Relaxed structures from a DFT study of La on Al's site in Al2O3 (R-3c)

They can include metastable forms and reference structures, such as a clean host or a free molecule. Learned potentials proposed many of the starting structures, and made any amorphous part.

A periodic cell (Al31LaO48), relaxed in r2SCAN:
80
Lattice="-4.7595 -8.2436 0 -9.5189 0 0 -4.7595 -2.7479 -8.6638" pbc="T T T"
Al -9.517 -8.132 -8.458
Al -11.794 -4.179 -8.459
Al -7.233 -4.184 -8.458
Al -14.274 -8.247 -8.425
O -13.457 -9.577 -7.555
O -8.381 -9.209 -7.595
O -11.153 -8.397 -7.57
O -15.835 -8.29 -7.556
O -13.534 -6.873 -7.555
O -8.752 -6.692 -7.603
O -10.932 -5.562 -7.603
O -6.185 -5.467 -7.569
O -13.294 -4.626 -7.595
O -8.861 -4.239 -7.603
O -6.871 -2.659 -7.595
O -11.208 -2.628 -7.57
La -4.752 -2.755 -7.301
Al -11.887 -6.894 -6.735
Al -7.121 -6.855 -6.734
Al -9.539 -2.748 -6.734
Al -9.516 -5.498 -6.261
Al -16.605 -9.554 -6.212
Al -11.977 -9.61 -6.21
Al -14.243 -5.573 -6.212
O -14.991 -9.727 -5.377
O -12.636 -8.127 -5.377
O -7.851 -8.102 -5.377
O -15.198 -6.886 -5.377
O -10.43 -6.879 -5.419
O -12.602 -5.641 -5.376
O -7.862 -5.602 -5.418
O -10.255 -4.016 -5.419
O -8.095 -2.755 -5.376
O -10.343 -9.69 -5.341
O -5.475 -4.121 -5.341
O -12.729 -2.687 -5.34
Al -9.528 -8.248 -4.577
Al -11.892 -4.115 -4.578
Al -7.13 -4.133 -4.577
Al -14.275 -8.246 -4.549
Al -4.756 -2.751 -4.187
Al -11.892 -6.864 -4.078
Al -7.144 -6.875 -4.078
Al -9.51 -2.757 -4.077
O -8.803 -6.977 -3.254
O -11.153 -5.373 -3.255
O -8.59 -4.143 -3.254
O -3.816 -4.101 -3.267
O -6.395 -2.889 -3.267
O -4.056 -1.26 -3.267
O -11.007 -8.229 -3.204
O -6.209 -8.247 -3.217
O -13.548 -6.987 -3.217
O -6.404 -5.424 -3.204
O -11.134 -2.838 -3.203
O -8.788 -1.259 -3.219
Al -9.515 -5.499 -2.416
Al -4.722 -5.472 -2.436
Al -7.13 -1.419 -2.435
Al -2.417 -1.361 -2.435
Al -9.542 -8.24 -1.957
Al -7.128 -4.15 -1.957
Al -11.876 -4.104 -1.957
Al -14.275 -8.246 -1.926
O -7.903 -8.368 -1.145
O -10.245 -6.755 -1.092
O -12.805 -5.46 -1.146
O -8.063 -5.502 -1.093
O -10.237 -4.24 -1.092
O -5.476 -4.238 -1.101
O -7.838 -2.669 -1.147
O -3.109 -2.633 -1.1
O -5.682 -1.383 -1.101
O -12.667 -8.342 -0.973
O -5.478 -6.81 -0.971
O -10.399 -1.347 -0.972
Al -4.756 -2.751 -0.252
Al -7.23 -6.881 -0.242
Al -11.857 -6.786 -0.241
Al -9.459 -2.827 -0.241

A periodic cell (Al31LaO48, charge +2, atomic moments summing to 1.8 μB), relaxed in r2SCAN:
80
Lattice="-4.7595 -8.2436 0 -9.5189 0 0 -4.7595 -2.7479 -8.6638" pbc="T T T"
Al -14.277 -8.249 -8.48
Al -9.53 -8.115 -8.478
Al -11.776 -4.181 -8.477
Al -7.243 -4.198 -8.481
O -8.361 -9.218 -7.594
O -11.152 -8.399 -7.572
O -8.756 -6.703 -7.604
O -10.938 -5.555 -7.601
O -6.18 -5.459 -7.568
O -13.316 -4.649 -7.592
O -8.847 -4.236 -7.602
O -11.211 -2.626 -7.569
O -6.871 -2.623 -7.599
O -13.433 -9.583 -7.536
O -15.853 -8.297 -7.536
O -13.539 -6.859 -7.533
La -4.745 -2.753 -7.246
Al -11.857 -6.891 -6.712
Al -7.14 -6.829 -6.714
Al -9.547 -2.774 -6.711
Al -9.515 -5.499 -6.253
Al -16.578 -9.561 -6.179
Al -11.986 -9.58 -6.18
Al -14.257 -5.603 -6.181
O -14.974 -9.727 -5.377
O -10.331 -9.702 -5.36
O -12.642 -8.115 -5.374
O -7.85 -8.11 -5.385
O -15.208 -6.901 -5.377
O -10.428 -6.879 -5.415
O -12.605 -5.638 -5.383
O -7.863 -5.601 -5.416
O -5.47 -4.112 -5.357
O -10.253 -4.018 -5.416
O -8.084 -2.753 -5.385
O -12.742 -2.697 -5.355
Al -9.516 -8.236 -4.571
Al -11.883 -4.132 -4.57
Al -7.147 -4.132 -4.569
Al -14.274 -8.247 -4.529
Al -11.895 -6.865 -4.069
Al -7.143 -6.877 -4.07
Al -9.508 -2.754 -4.07
Al -4.753 -2.752 -4.144
O -8.798 -6.981 -3.253
O -11.158 -5.376 -3.253
O -8.59 -4.136 -3.254
O -3.816 -4.106 -3.272
O -6.396 -2.885 -3.274
O -4.055 -1.259 -3.273
O -11.002 -8.235 -3.214
O -6.209 -8.247 -3.212
O -13.547 -6.988 -3.211
O -6.402 -5.418 -3.213
O -11.14 -2.836 -3.213
O -8.789 -1.26 -3.212
Al -9.515 -5.498 -2.446
Al -4.723 -5.472 -2.445
Al -7.127 -1.422 -2.447
Al -2.42 -1.36 -2.448
Al -9.533 -8.244 -1.958
Al -11.888 -4.11 -1.96
Al -7.127 -4.139 -1.96
Al -14.276 -8.245 -1.931
O -7.894 -8.36 -1.135
O -10.239 -6.757 -1.089
O -12.805 -5.472 -1.135
O -8.069 -5.489 -1.093
O -10.248 -4.248 -1.091
O -5.478 -4.233 -1.108
O -7.85 -2.664 -1.135
O -3.11 -2.635 -1.108
O -5.68 -1.381 -1.107
O -12.685 -8.36 -0.953
O -5.459 -6.809 -0.959
O -10.407 -1.326 -0.953
Al -11.857 -6.832 -0.295
Al -7.193 -6.85 -0.3
Al -9.504 -2.811 -0.297
Al -4.757 -2.749 -0.263

A periodic cell (Al31LaO48, charge +4), relaxed in r2SCAN:
80
Lattice="-4.7595 -8.2436 0 -9.5189 0 0 -4.7595 -2.7479 -8.6638" pbc="T T T"
Al -9.528 -8.127 -8.49
Al -7.283 -4.209 -8.53
Al -14.261 -8.18 -8.444
Al -11.661 -4.071 -8.431
O -8.355 -9.291 -7.626
O -11.165 -8.414 -7.572
O -15.835 -8.219 -7.583
O -8.741 -6.72 -7.613
O -13.541 -6.619 -7.563
O -10.936 -5.548 -7.609
O -6.116 -5.353 -7.552
O -8.848 -4.26 -7.61
O -7.003 -2.627 -7.615
O -11.055 -2.517 -7.649
O -13.44 -9.541 -7.493
La -4.945 -2.696 -7.399
O -12.794 -4.048 -6.815
Al -11.873 -6.884 -6.724
Al -7.123 -6.808 -6.718
Al -9.505 -2.784 -6.696
Al -16.496 -9.489 -6.347
Al -9.521 -5.531 -6.252
Al -12.004 -9.568 -6.134
Al -14.28 -5.581 -6.079
O -12.645 -3.011 -5.728
O -14.998 -9.741 -5.382
O -10.326 -9.74 -5.38
O -7.844 -8.167 -5.42
O -12.672 -8.114 -5.375
O -15.226 -6.906 -5.369
O -10.441 -6.91 -5.427
O -7.871 -5.63 -5.422
O -10.237 -4.051 -5.413
O -8.098 -2.758 -5.367
O -12.623 -5.703 -5.311
O -5.52 -4.089 -5.327
Al -9.509 -8.27 -4.613
Al -14.299 -8.259 -4.527
Al -11.82 -4.234 -4.512
Al -7.204 -4.165 -4.544
Al -7.157 -6.901 -4.073
Al -9.519 -2.759 -4.065
Al -4.909 -2.788 -4.094
Al -11.893 -6.924 -4.049
O -4.053 -1.33 -3.369
O -8.806 -7.011 -3.272
O -3.84 -4.097 -3.32
O -11.186 -2.859 -3.274
O -11.011 -8.269 -3.206
O -6.222 -8.266 -3.218
O -13.564 -6.997 -3.206
O -11.174 -5.415 -3.233
O -6.437 -5.422 -3.206
O -8.62 -4.133 -3.218
O -6.482 -2.886 -3.213
O -8.811 -1.269 -3.191
Al -4.751 -5.466 -2.466
Al -2.458 -1.377 -2.511
Al -9.525 -5.527 -2.442
Al -7.165 -1.398 -2.392
Al -9.55 -8.237 -1.979
Al -11.914 -4.123 -1.962
Al -14.292 -8.247 -1.943
Al -7.162 -4.109 -1.915
O -7.905 -8.379 -1.173
O -12.837 -5.471 -1.154
O -10.213 -6.738 -1.115
O -8.091 -5.454 -1.063
O -10.285 -4.253 -1.115
O -5.497 -4.245 -1.113
O -3.116 -2.647 -1.131
O -5.663 -1.385 -1.123
O -5.489 -6.832 -0.953
O -7.885 -2.586 -0.995
O -12.685 -8.347 -0.923
O -10.394 -1.322 -0.929
Al -11.831 -6.787 -0.337
Al -7.23 -6.838 -0.344
Al -9.569 -2.855 -0.348
Al -4.773 -2.772 -0.281

A periodic cell (Al31LaO48, charge -1, atomic moments summing to 0.6 μB), relaxed in r2SCAN:
80
Lattice="-4.7595 -8.2436 0 -9.5189 0 0 -4.7595 -2.7479 -8.6638" pbc="T T T"
Al -14.275 -8.247 -8.428
Al -9.526 -8.14 -8.446
Al -11.795 -4.169 -8.449
Al -7.223 -4.187 -8.447
O -13.459 -9.57 -7.554
O -8.371 -9.198 -7.593
O -11.172 -8.379 -7.575
O -15.83 -8.292 -7.556
O -13.539 -6.877 -7.555
O -8.758 -6.693 -7.6
O -10.93 -5.557 -7.6
O -6.191 -5.491 -7.574
O -13.289 -4.642 -7.595
O -8.858 -4.243 -7.6
O -6.885 -2.657 -7.595
O -11.183 -2.622 -7.574
La -4.763 -2.745 -7.333
Al -11.894 -6.887 -6.737
Al -7.124 -6.864 -6.737
Al -9.528 -2.745 -6.736
Al -9.515 -5.498 -6.261
Al -16.61 -9.565 -6.218
Al -11.963 -9.609 -6.217
Al -14.251 -5.565 -6.216
O -14.994 -9.727 -5.375
O -12.635 -8.13 -5.376
O -7.848 -8.105 -5.376
O -15.197 -6.886 -5.375
O -10.43 -6.876 -5.415
O -12.605 -5.64 -5.376
O -7.863 -5.603 -5.415
O -10.252 -4.016 -5.415
O -8.093 -2.752 -5.376
O -10.347 -9.688 -5.325
O -5.473 -4.124 -5.325
O -12.729 -2.686 -5.33
Al -9.526 -8.25 -4.579
Al -14.275 -8.247 -4.552
Al -11.894 -4.113 -4.579
Al -7.128 -4.131 -4.578
Al -4.757 -2.751 -4.189
Al -11.893 -6.865 -4.08
Al -7.142 -6.876 -4.08
Al -9.51 -2.756 -4.079
O -8.801 -6.978 -3.256
O -11.154 -5.373 -3.257
O -8.59 -4.141 -3.256
O -3.815 -4.102 -3.263
O -6.397 -2.889 -3.263
O -4.055 -1.259 -3.264
O -11.006 -8.226 -3.202
O -6.209 -8.249 -3.22
O -13.55 -6.986 -3.221
O -6.407 -5.426 -3.203
O -11.133 -2.84 -3.203
O -8.788 -1.259 -3.221
Al -9.515 -5.499 -2.419
Al -4.723 -5.472 -2.433
Al -7.129 -1.418 -2.434
Al -2.417 -1.362 -2.434
Al -9.541 -8.24 -1.955
Al -7.127 -4.15 -1.954
Al -11.877 -4.104 -1.954
Al -14.274 -8.246 -1.926
O -7.903 -8.369 -1.146
O -10.245 -6.752 -1.097
O -12.806 -5.46 -1.146
O -8.065 -5.505 -1.097
O -10.236 -4.242 -1.098
O -5.476 -4.238 -1.098
O -7.837 -2.669 -1.147
O -3.108 -2.632 -1.098
O -5.681 -1.383 -1.099
O -12.663 -8.341 -0.982
O -5.48 -6.808 -0.98
O -10.397 -1.35 -0.977
Al -4.756 -2.751 -0.25
Al -7.228 -6.883 -0.238
Al -11.858 -6.786 -0.238
Al -9.459 -2.829 -0.239

A periodic cell (Al31LaO48, charge +1, atomic moments summing to 0.9 μB), relaxed in r2SCAN:
80
Lattice="-4.7595 -8.2436 0 -9.5189 0 0 -4.7595 -2.7479 -8.6638" pbc="T T T"
Al -14.285 -8.255 -8.458
Al -9.529 -8.125 -8.465
Al -11.764 -4.178 -8.487
Al -7.233 -4.169 -8.467
O -13.45 -9.568 -7.56
O -8.405 -9.22 -7.589
O -11.159 -8.38 -7.577
O -15.852 -8.292 -7.557
O -8.756 -6.688 -7.608
O -10.933 -5.552 -7.605
O -6.177 -5.462 -7.573
O -13.288 -4.682 -7.599
O -8.851 -4.223 -7.605
O -11.22 -2.63 -7.573
O -6.83 -2.62 -7.604
O -13.536 -6.853 -7.538
La -4.723 -2.802 -7.281
Al -11.862 -6.891 -6.717
Al -7.136 -6.847 -6.731
Al -9.542 -2.744 -6.729
Al -9.511 -5.49 -6.261
Al -16.601 -9.553 -6.197
Al -11.975 -9.6 -6.22
Al -14.265 -5.6 -6.175
O -14.988 -9.726 -5.383
O -10.328 -9.7 -5.369
O -12.636 -8.125 -5.383
O -7.856 -8.102 -5.382
O -15.205 -6.903 -5.376
O -10.427 -6.874 -5.418
O -12.605 -5.639 -5.382
O -7.86 -5.601 -5.422
O -10.253 -4.014 -5.421
O -8.087 -2.753 -5.389
O -5.469 -4.122 -5.349
O -12.733 -2.692 -5.349
Al -9.521 -8.243 -4.581
Al -11.887 -4.119 -4.575
Al -7.133 -4.131 -4.581
Al -14.273 -8.254 -4.543
Al -4.751 -2.756 -4.174
Al -11.895 -6.865 -4.076
Al -7.142 -6.879 -4.076
Al -9.51 -2.754 -4.082
O -8.801 -6.979 -3.257
O -11.156 -5.374 -3.26
O -8.589 -4.136 -3.261
O -3.817 -4.106 -3.269
O -6.396 -2.886 -3.278
O -4.057 -1.26 -3.275
O -6.209 -8.251 -3.215
O -11.005 -8.235 -3.219
O -13.548 -6.989 -3.217
O -6.407 -5.424 -3.21
O -11.132 -2.84 -3.206
O -8.788 -1.259 -3.218
Al -7.127 -1.422 -2.454
Al -9.516 -5.498 -2.438
Al -4.727 -5.472 -2.44
Al -2.421 -1.363 -2.448
Al -9.536 -8.239 -1.964
Al -11.886 -4.107 -1.962
Al -7.126 -4.148 -1.964
Al -14.278 -8.24 -1.93
O -7.896 -8.363 -1.144
O -10.251 -6.757 -1.099
O -12.81 -5.464 -1.144
O -8.073 -5.492 -1.096
O -10.246 -4.25 -1.097
O -5.478 -4.232 -1.106
O -7.846 -2.666 -1.146
O -3.102 -2.628 -1.103
O -5.675 -1.385 -1.114
O -12.677 -8.352 -0.959
O -5.474 -6.803 -0.973
O -10.396 -1.334 -0.961
Al -7.216 -6.862 -0.264
Al -11.867 -6.799 -0.262
Al -9.499 -2.823 -0.294
Al -4.745 -2.75 -0.26

A periodic cell (Al31LaO48, charge +3, atomic moments summing to 0.9 μB), relaxed in r2SCAN:
80
Lattice="-4.7595 -8.2436 0 -9.5189 0 0 -4.7595 -2.7479 -8.6638" pbc="T T T"
Al -9.514 -8.13 -8.471
Al -7.29 -4.202 -8.524
Al -14.258 -8.175 -8.438
Al -11.666 -4.07 -8.42
O -8.365 -9.291 -7.626
O -11.162 -8.413 -7.567
O -15.821 -8.215 -7.587
O -8.734 -6.709 -7.617
O -13.534 -6.616 -7.558
O -10.937 -5.555 -7.609
O -6.115 -5.352 -7.561
O -8.858 -4.255 -7.612
O -7.023 -2.621 -7.618
O -11.054 -2.515 -7.65
O -13.435 -9.531 -7.502
La -4.927 -2.706 -7.405
O -12.798 -4.079 -6.843
Al -11.872 -6.88 -6.712
Al -7.114 -6.809 -6.725
Al -9.507 -2.775 -6.703
Al -16.508 -9.487 -6.362
Al -9.516 -5.528 -6.263
Al -11.993 -9.57 -6.141
Al -14.261 -5.569 -6.064
O -12.644 -3.037 -5.75
O -15.011 -9.741 -5.384
O -10.32 -9.743 -5.375
O -7.84 -8.163 -5.417
O -12.671 -8.126 -5.372
O -15.219 -6.9 -5.368
O -10.433 -6.909 -5.427
O -7.868 -5.626 -5.424
O -10.233 -4.054 -5.414
O -8.097 -2.757 -5.37
O -12.617 -5.723 -5.287
O -5.519 -4.086 -5.328
Al -9.508 -8.274 -4.618
Al -14.302 -8.262 -4.531
Al -11.824 -4.247 -4.524
Al -7.193 -4.164 -4.547
Al -7.156 -6.899 -4.076
Al -9.524 -2.76 -4.076
Al -4.915 -2.793 -4.102
Al -11.906 -6.923 -4.045
O -4.054 -1.332 -3.369
O -8.807 -7.011 -3.271
O -3.839 -4.097 -3.315
O -11.189 -2.863 -3.276
O -11.012 -8.267 -3.205
O -6.226 -8.266 -3.219
O -13.571 -7.008 -3.191
O -11.169 -5.414 -3.232
O -6.44 -5.427 -3.199
O -8.621 -4.135 -3.224
O -6.483 -2.884 -3.207
O -8.816 -1.275 -3.193
Al -4.752 -5.47 -2.46
Al -2.458 -1.378 -2.509
Al -9.526 -5.524 -2.437
Al -7.17 -1.394 -2.387
Al -9.556 -8.235 -1.978
Al -11.917 -4.121 -1.968
Al -14.291 -8.244 -1.943
Al -7.158 -4.111 -1.916
O -7.912 -8.373 -1.176
O -12.838 -5.465 -1.156
O -10.219 -6.735 -1.115
O -8.091 -5.447 -1.061
O -10.283 -4.247 -1.117
O -5.495 -4.245 -1.106
O -3.117 -2.64 -1.133
O -5.667 -1.387 -1.118
O -5.492 -6.83 -0.954
O -7.889 -2.587 -0.996
O -12.678 -8.347 -0.928
O -10.399 -1.319 -0.935
Al -11.837 -6.775 -0.319
Al -7.232 -6.831 -0.334
Al -9.572 -2.851 -0.34
Al -4.77 -2.773 -0.271

A periodic cell (Al31LaO48, charge +3, atomic moments summing to 2.7 μB), relaxed in r2SCAN:
80
Lattice="-4.7595 -8.2436 0 -9.5189 0 0 -4.7595 -2.7479 -8.6638" pbc="T T T"
Al -14.276 -8.248 -8.495
Al -9.528 -8.113 -8.483
Al -11.776 -4.187 -8.485
Al -7.245 -4.2 -8.487
O -8.353 -9.216 -7.596
O -11.15 -8.407 -7.569
O -8.755 -6.703 -7.61
O -10.938 -5.558 -7.606
O -6.178 -5.455 -7.568
O -13.318 -4.655 -7.599
O -8.849 -4.24 -7.609
O -11.22 -2.633 -7.565
O -6.884 -2.616 -7.608
O -13.443 -9.589 -7.533
O -15.847 -8.295 -7.533
O -13.536 -6.864 -7.535
La -4.751 -2.761 -7.243
Al -11.852 -6.891 -6.715
Al -7.142 -6.82 -6.718
Al -9.553 -2.787 -6.71
Al -9.517 -5.5 -6.258
Al -12.003 -9.575 -6.193
Al -16.566 -9.548 -6.185
Al -14.255 -5.612 -6.192
O -14.97 -9.725 -5.38
O -10.336 -9.695 -5.355
O -12.642 -8.11 -5.379
O -7.852 -8.11 -5.391
O -15.21 -6.901 -5.379
O -10.429 -6.88 -5.42
O -12.607 -5.635 -5.388
O -7.865 -5.6 -5.421
O -10.253 -4.02 -5.42
O -8.085 -2.75 -5.394
O -12.737 -2.693 -5.356
O -5.475 -4.118 -5.345
Al -9.509 -8.214 -4.566
Al -11.87 -4.142 -4.569
Al -7.169 -4.132 -4.57
Al -14.273 -8.245 -4.529
Al -11.896 -6.862 -4.072
Al -7.14 -6.879 -4.074
Al -9.508 -2.75 -4.071
Al -4.752 -2.762 -4.13
O -8.793 -6.979 -3.254
O -11.157 -5.378 -3.255
O -8.588 -4.132 -3.255
O -3.82 -4.109 -3.281
O -6.398 -2.876 -3.293
O -4.049 -1.265 -3.293
O -10.998 -8.238 -3.22
O -6.209 -8.245 -3.217
O -13.545 -6.988 -3.217
O -6.398 -5.412 -3.22
O -11.142 -2.838 -3.221
O -8.787 -1.26 -3.216
Al -9.515 -5.496 -2.454
Al -4.718 -5.477 -2.443
Al -7.131 -1.418 -2.449
Al -2.414 -1.36 -2.449
Al -9.535 -8.238 -1.955
Al -11.881 -4.11 -1.958
Al -7.13 -4.141 -1.956
Al -14.275 -8.246 -1.937
O -7.896 -8.362 -1.143
O -10.238 -6.758 -1.09
O -12.803 -5.469 -1.139
O -8.066 -5.494 -1.098
O -10.243 -4.247 -1.095
O -5.481 -4.231 -1.116
O -7.847 -2.663 -1.141
O -3.11 -2.635 -1.119
O -5.678 -1.38 -1.117
O -12.687 -8.36 -0.954
O -5.451 -6.808 -0.964
O -10.412 -1.322 -0.96
Al -7.182 -6.854 -0.322
Al -11.86 -6.834 -0.309
Al -9.507 -2.803 -0.311
Al -4.753 -2.749 -0.274

A periodic cell (Al75LaO114), relaxed in r2SCAN:
190
Lattice="7.1392 9.6176 4.3319 11.8987 -1.3739 -4.3319 -4.7595 10.9915 -4.3319" pbc="T T T"
O 8.107 7.732 -7.598
O 5.018 9.718 -7.598
O 8.282 11.401 -7.598
La 7.137 9.618 -7.285
Al 7.156 6.791 -6.204
Al 4.678 11.013 -6.204
Al 9.573 11.048 -6.204
O 8.796 4.213 -5.4
O 6.203 5.461 -5.4
O 10.982 5.495 -5.423
O 8.808 6.725 -5.386
O 4.023 6.752 -5.418
O 1.643 8.347 -5.423
O 11.173 8.354 -5.418
O 3.795 9.615 -5.387
O 1.625 10.881 -5.4
O 11.201 10.888 -5.4
O 4.002 12.503 -5.4
O 8.804 12.512 -5.387
O 6.211 13.746 -5.418
O 10.985 13.758 -5.4
O 8.782 15.009 -5.423
O 6.413 8.255 -5.342
O 8.677 9.673 -5.342
O 6.317 10.925 -5.342
Al 7.144 4.114 -4.561
Al 11.905 4.167 -4.576
Al 0.03 8.212 -4.576
Al 4.759 8.231 -4.561
Al 9.524 8.252 -4.561
Al 2.365 12.362 -4.561
Al 7.124 12.369 -4.561
Al 11.898 12.376 -4.561
Al 9.471 16.473 -4.576
Al 7.135 9.617 -4.164
Al 11.891 1.502 -4.122
Al 4.757 5.49 -4.084
Al 9.514 5.496 -4.086
Al -2.27 9.557 -4.122
Al 2.377 9.618 -4.086
Al 11.899 9.621 -4.084
Al 4.75 13.741 -4.084
Al 9.515 13.738 -4.087
Al 11.786 17.793 -4.122
O 12.634 2.941 -3.262
O 10.435 4.124 -3.25
O 3.108 5.387 -3.252
O 12.623 5.415 -3.26
O 0.752 6.967 -3.26
O -1.395 8.194 -3.262
O 12.813 8.245 -3.252
O 0.728 9.507 -3.251
O 5.486 15.22 -3.252
O 10.244 15.222 -3.251
O 8.032 16.471 -3.26
O 10.168 17.717 -3.262
O 7.934 0.087 -3.218
O 10.247 1.24 -3.237
O 7.86 2.871 -3.245
O 5.679 4.119 -3.241
O 7.862 5.389 -3.243
O 5.471 6.962 -3.22
O 10.246 6.981 -3.245
O 3.297 8.242 -3.245
O 8.066 8.252 -3.242
O 5.488 9.495 -3.242
O 10.268 9.504 -3.22
O -1.675 11.111 -3.237
O 3.11 11.103 -3.243
O 7.853 11.106 -3.242
O 12.626 11.105 -3.242
O 0.931 12.363 -3.245
O 5.668 12.387 -3.22
O 10.435 12.361 -3.243
O 3.102 13.628 -3.241
O 7.864 13.629 -3.245
O 12.616 13.618 -3.245
O -1.517 13.691 -3.218
O 14.99 15.073 -3.218
O 12.835 16.501 -3.237
Al 4.748 2.76 -2.403
Al 9.512 2.751 -2.401
Al 14.29 2.763 -2.411
Al -2.378 6.849 -2.411
Al 2.387 6.875 -2.409
Al 7.136 6.882 -2.41
Al 11.885 6.876 -2.409
Al 0.001 10.992 -2.401
Al 4.767 10.984 -2.41
Al 9.504 10.986 -2.41
Al 14.268 10.978 -2.403
Al 2.391 15.114 -2.403
Al 7.135 15.101 -2.409
Al 11.893 15.109 -2.401
Al 9.494 19.241 -2.411
Al 4.752 0.009 -1.929
Al 2.392 4.15 -1.946
Al 7.136 4.133 -1.921
Al 11.892 4.132 -1.931
Al 0.006 8.241 -1.931
Al 4.762 8.246 -1.927
Al 9.51 8.248 -1.926
Al 14.242 8.243 -1.947
Al 2.386 12.359 -1.921
Al 7.134 12.358 -1.926
Al 11.885 12.36 -1.921
Al 16.648 12.358 -1.929
Al 0.006 16.486 -1.929
Al 4.772 16.459 -1.947
Al 9.508 16.479 -1.931
O 4.041 1.499 -1.084
O 1.465 2.789 -1.14
O 6.22 2.755 -1.077
O -0.73 4.025 -1.087
O 4.039 4.027 -1.092
O 8.786 4.016 -1.083
O 1.655 5.622 -1.09
O 6.409 5.616 -1.074
O 11.16 5.608 -1.093
O 15.912 5.602 -1.088
O 3.838 6.877 -1.078
O 8.592 6.876 -1.077
O 13.336 6.869 -1.09
O 1.651 8.137 -1.093
O 6.408 8.135 -1.069
O 11.157 8.132 -1.077
O 15.884 8.121 -1.139
O 4.033 9.726 -1.077
O 8.784 9.729 -1.069
O 13.526 9.731 -1.092
O 1.46 10.989 -1.083
O 6.215 10.989 -1.069
O 10.964 10.989 -1.074
O 15.714 10.997 -1.084
O 4.033 12.247 -1.074
O 8.781 12.25 -1.077
O 13.536 12.256 -1.077
O 1.65 13.841 -1.077
O 6.411 13.843 -1.078
O 11.162 13.847 -1.083
O 3.842 15.094 -1.092
O 8.596 15.108 -1.093
O 1.652 16.356 -1.084
O 6.416 16.362 -1.09
O 4.057 17.942 -1.14
O 6.225 19.226 -1.088
Al 9.515 5.497 -0.251
Al 2.378 9.617 -0.251
Al 9.514 13.738 -0.251
Al 2.434 1.468 -0.237
Al 4.759 5.509 -0.242
Al 7.136 9.617 -0.245
Al 11.882 9.613 -0.242
Al 16.544 9.62 -0.237
Al 4.766 13.73 -0.242
Al 2.429 17.763 -0.237
Al 4.816 2.778 0.247
Al 2.377 6.875 0.233
Al 7.138 6.869 0.242
Al 11.89 6.868 0.233
Al 4.753 10.989 0.242
Al 9.515 10.994 0.242
Al 14.219 11.028 0.247
Al 2.372 15.046 0.247
Al 7.139 15.11 0.233
O 5.516 4.264 1.08
O 3.311 5.512 1.083
O 8.064 5.492 1.076
O 10.252 6.749 1.065
O 5.496 6.782 1.109
O 3.093 8.353 1.065
O 7.862 8.358 1.104
O 12.603 8.358 1.083
O 5.682 9.618 1.105
O 10.411 9.615 1.108
O 3.098 10.876 1.076
O 7.863 10.876 1.104
O 12.582 10.892 1.08
O 5.5 12.455 1.108
O 10.245 12.484 1.076
O 3.309 13.697 1.08
O 8.062 13.75 1.066
O 5.493 14.982 1.083
Al 9.517 8.21 1.91
Al 4.726 8.259 1.91
Al 7.164 12.383 1.91
Al 7.136 9.617 2.395
O 6.249 8.269 3.357
O 8.747 9.523 3.356
O 6.412 11.06 3.357
